Relaxed structures from a DFT study of Cl on O's site in Nb2O5 (C2/c)

They can include metastable forms and reference structures, such as a clean host or a free molecule. Learned potentials proposed many of the starting structures, and made any amorphous part.

A periodic cell (ClNb20O49, charge +1), relaxed in DD-RSH-CAM:
70
Lattice="6.3972 -7.3394 0.0298 -7.8231 -2.4465 5.3619 -4.9713 -7.3394 -5.4214" pbc="T T T"
Nb -0.724 -13.484 -4.06
O -5.306 -6.713 -4.051
Nb -3.505 -6.119 -4.067
Nb -3.535 -11.052 -4.047
O -1.732 -15.015 -3.402
O -1.727 -10.094 -3.391
O 2.247 -11.851 -2.882
O -4.197 -9.526 -2.829
O -7.199 -10.075 -2.682
O -0.778 -12.464 -2.619
O -0.759 -7.566 -2.6
O -3.232 -6.999 -2.057
O -3.227 -11.891 -2.045
O 3.195 -9.352 -2.04
Nb -4.17 -13.435 -1.365
Nb -1.431 -10.944 -1.387
Nb 2.204 -10.83 -1.439
O 0.364 -10.307 -1.411
Nb -7.835 -8.557 -1.42
Nb -4.215 -8.529 -1.38
O -6.044 -8.002 -1.422
Nb -1.474 -6.075 -1.379
O -5.985 -12.798 -1.348
O 0.341 -5.505 -1.297
Nb 2.093 -6.214 -1.22
O -2.414 -14.348 -0.7
O -8.81 -11.915 -0.719
O -2.432 -9.432 -0.697
O -2.492 -4.539 -0.734
O 3.967 -7.009 -0.638
Cl -5.249 -5.449 -0.468
O -4.893 -14.936 -0.153
O -4.903 -10.03 -0.162
O 1.466 -7.67 -0.101
O 1.49 -2.713 -0.091
O -7.866 -9.539 0.048
O -7.838 -14.412 0.086
O -1.493 -11.949 0.086
O -1.522 -7.059 0.098
O -1.493 -2.195 0.073
O -10.33 -10.101 0.629
O -3.993 -2.82 0.619
O -3.94 -12.537 0.672
O -3.986 -7.721 0.75
O 2.437 -5.234 0.704
O -6.726 -11.596 1.331
Nb -8.548 -11.024 1.309
Nb -4.926 -10.991 1.312
Nb -2.138 -8.575 1.338
Nb -8.568 -6.102 1.297
O -0.373 -4.296 1.331
Nb -2.197 -3.746 1.292
O -0.338 -9.198 1.363
Nb 1.459 -8.652 1.422
O -6.75 -6.802 1.441
Nb -4.96 -6.388 1.691
O -3.131 -10.079 1.996
O -9.537 -7.634 1.968
O -3.202 -5.264 1.995
O -5.627 -9.485 2.577
O 0.776 -7.085 2.592
O -5.635 -4.676 2.602
O -2.179 -7.57 2.805
O -8.577 -5.118 2.761
O -4.664 -2.137 3.333
O -4.677 -7.045 3.446
Nb -2.822 -10.947 4.04
O -7.425 -3.025 4.042
Nb -2.775 -6.066 4.064
Nb -5.636 -3.668 4.064

A periodic cell (ClNb20O49, net moment 1 μB), relaxed in DD-RSH-CAM:
70
Lattice="6.3972 -7.3394 0.0298 -7.8231 -2.4465 5.3619 -4.9713 -7.3394 -5.4214" pbc="T T T"
Nb -0.72 -13.484 -4.071
Nb -3.495 -6.115 -4.061
Nb -3.535 -11.049 -4.046
O -5.307 -6.713 -4.034
O -1.724 -15.009 -3.398
O -1.725 -10.091 -3.393
O 2.237 -11.847 -2.883
O -4.194 -9.523 -2.826
O -7.191 -10.057 -2.671
O -0.789 -12.461 -2.626
O -0.75 -7.57 -2.596
O -3.229 -7.003 -2.052
O -3.235 -11.888 -2.044
O 3.181 -9.356 -2.036
Nb -4.188 -13.425 -1.356
O -5.994 -12.814 -1.354
Nb -1.435 -10.948 -1.387
Nb 2.2 -10.839 -1.431
O 0.364 -10.304 -1.41
Nb -7.844 -8.554 -1.417
Nb -4.212 -8.526 -1.372
O -6.046 -8.011 -1.415
Nb -1.462 -6.07 -1.385
Nb 2.124 -6.15 -1.267
O 0.345 -5.491 -1.306
O -2.421 -14.342 -0.696
O -8.811 -11.908 -0.709
O -2.426 -9.433 -0.715
O -2.502 -4.551 -0.724
O 3.979 -7.005 -0.639
Cl -5.297 -5.486 -0.516
O -4.897 -14.946 -0.155
O -4.901 -10.032 -0.164
O 1.491 -7.635 -0.095
O 1.491 -2.709 -0.089
O -7.821 -14.404 0.107
O -1.515 -11.935 0.089
O -7.872 -9.53 0.056
O -1.495 -7.059 0.09
O -1.489 -2.191 0.068
O -10.331 -10.102 0.639
O -3.993 -2.821 0.625
O -3.977 -12.535 0.657
O -3.927 -7.73 0.712
O 2.436 -5.227 0.713
O -6.734 -11.597 1.32
Nb -8.547 -11.025 1.309
Nb -4.926 -11.001 1.309
O -0.328 -9.193 1.343
Nb -2.137 -8.574 1.334
Nb -8.544 -6.124 1.301
O -0.365 -4.292 1.329
Nb -2.194 -3.741 1.308
Nb 1.464 -8.622 1.398
O -6.839 -6.799 1.461
Nb -4.941 -6.368 1.629
O -3.131 -10.081 1.988
O -9.565 -7.657 1.981
O -3.13 -5.239 2.027
O -5.618 -9.494 2.568
O 0.781 -7.084 2.599
O -5.626 -4.677 2.614
O -2.163 -7.579 2.803
O -8.593 -5.102 2.762
O -4.66 -2.134 3.339
O -4.623 -7.066 3.51
Nb -2.822 -10.955 4.029
O -7.426 -3.016 4.041
Nb -2.808 -6.075 4.066
Nb -5.639 -3.659 4.06

A periodic cell (ClNb20O49, charge -1), relaxed in DD-RSH-CAM:
70
Lattice="6.3972 -7.3394 0.0298 -7.8231 -2.4465 5.3619 -4.9713 -7.3394 -5.4214" pbc="T T T"
Nb -0.715 -13.46 -4.102
Nb -3.554 -11.053 -4.054
Nb -3.506 -6.125 -4.062
O -5.325 -6.727 -4.039
O -1.733 -14.994 -3.422
O -1.741 -10.091 -3.4
O 2.193 -11.867 -2.871
O -4.22 -9.527 -2.83
O -7.206 -10.045 -2.685
O -0.796 -12.458 -2.633
O -0.76 -7.567 -2.62
O -3.247 -11.886 -2.056
O -3.261 -7.02 -2.056
O 3.178 -9.391 -2.038
Nb -4.194 -13.429 -1.359
O -5.98 -12.817 -1.36
Nb -1.454 -10.956 -1.4
Nb 2.177 -10.857 -1.422
O 0.348 -10.311 -1.408
Nb -7.853 -8.561 -1.443
Nb -4.231 -8.537 -1.369
O -6.064 -8.007 -1.417
Nb -1.466 -6.061 -1.409
Nb 2.12 -6.098 -1.325
O 0.301 -5.469 -1.319
O -2.437 -14.355 -0.71
O -8.822 -11.9 -0.71
O -2.444 -9.438 -0.725
O 3.993 -7.004 -0.652
O -2.516 -4.549 -0.725
Cl -5.282 -5.478 -0.418
O -4.911 -14.959 -0.158
O -4.919 -10.042 -0.181
O 1.461 -7.613 -0.138
O 1.47 -2.704 -0.089
O -7.889 -9.533 0.037
O -7.81 -14.385 0.119
O -1.524 -11.937 0.076
O -1.535 -7.067 0.076
O -1.493 -2.197 0.06
O -10.351 -10.112 0.62
O -4.002 -2.807 0.614
O -3.997 -12.546 0.65
O -3.972 -7.745 0.745
O 2.412 -5.217 0.694
O -6.75 -11.611 1.309
Nb -8.548 -11.038 1.292
Nb -4.934 -10.986 1.316
O -0.333 -9.179 1.323
Nb -2.134 -8.557 1.319
Nb -8.569 -6.122 1.287
O -0.384 -4.299 1.323
Nb -2.215 -3.752 1.294
Nb 1.464 -8.582 1.35
O -6.886 -6.821 1.45
Nb -5.001 -6.456 1.739
O -3.127 -10.086 1.972
O -9.621 -7.677 1.987
O -3.141 -5.227 2.019
O -5.589 -9.547 2.547
O 0.776 -7.079 2.589
O -5.642 -4.727 2.648
O -8.595 -5.096 2.745
O -2.139 -7.564 2.789
O -4.679 -2.139 3.315
O -4.506 -7.085 3.572
Nb -2.847 -10.958 4.02
Nb -2.815 -6.057 4.047
O -1.037 -10.356 4.056
Nb -5.657 -3.643 4.055

A periodic cell (ClNb20O49, charge -1), relaxed in HSE06:
70
Lattice="6.3972 -7.3394 0.0298 -7.8231 -2.4465 5.3619 -4.9713 -7.3394 -5.4214" pbc="T T T"
Nb -0.72 -13.494 -4.072
Nb -3.554 -11.068 -4.063
Nb -3.507 -6.129 -4.07
O -5.32 -6.76 -4.029
O -1.738 -15.015 -3.414
O -1.742 -10.108 -3.406
O 2.202 -11.847 -2.901
O -4.233 -9.524 -2.861
O -7.191 -10.059 -2.662
O -0.795 -12.469 -2.614
O -0.753 -7.582 -2.591
O -3.251 -11.878 -2.05
O -3.265 -7.01 -2.068
O 3.177 -9.354 -2.03
Nb -4.22 -13.414 -1.368
O -6 -12.779 -1.377
Nb -1.446 -10.944 -1.388
Nb 2.192 -10.84 -1.433
O 0.348 -10.283 -1.401
Nb -7.856 -8.552 -1.416
Nb -4.228 -8.525 -1.394
O -6.065 -7.987 -1.426
Nb -1.444 -6.047 -1.393
Nb 2.134 -6.166 -1.281
O 0.286 -5.449 -1.299
O -2.434 -14.338 -0.705
O -8.824 -11.887 -0.707
O -2.448 -9.43 -0.741
O -2.532 -4.529 -0.724
O 3.997 -7.002 -0.649
Cl -5.305 -5.468 -0.497
O -4.928 -14.961 -0.179
O -4.934 -10.05 -0.201
O 1.424 -7.653 -0.126
O 1.463 -2.719 -0.115
O -7.821 -14.392 0.14
O -1.524 -11.925 0.104
O -7.866 -9.524 0.075
O -1.504 -7.061 0.111
O -1.471 -2.19 0.08
O -10.348 -10.116 0.632
O -4.002 -2.837 0.622
O -3.994 -12.555 0.65
O -3.965 -7.733 0.718
O 2.419 -5.243 0.708
O -6.741 -11.641 1.319
Nb -8.542 -11.044 1.306
Nb -4.928 -10.991 1.3
O -0.352 -9.248 1.336
Nb -2.13 -8.552 1.325
Nb -8.552 -6.136 1.291
O -0.379 -4.336 1.323
Nb -2.207 -3.747 1.299
Nb 1.44 -8.622 1.375
O -6.853 -6.837 1.428
Nb -4.962 -6.381 1.66
O -3.141 -10.094 1.972
O -9.595 -7.679 1.97
O -3.141 -5.246 2.017
O -5.63 -9.5 2.522
O 0.754 -7.083 2.577
O -5.652 -4.667 2.579
O -2.123 -7.59 2.825
O -8.579 -5.112 2.765
O -4.669 -2.131 3.355
O -4.553 -7.027 3.511
Nb -2.825 -10.951 4.021
Nb -5.657 -3.65 4.05
O -1.029 -10.314 4.066
Nb -2.837 -6.077 4.067
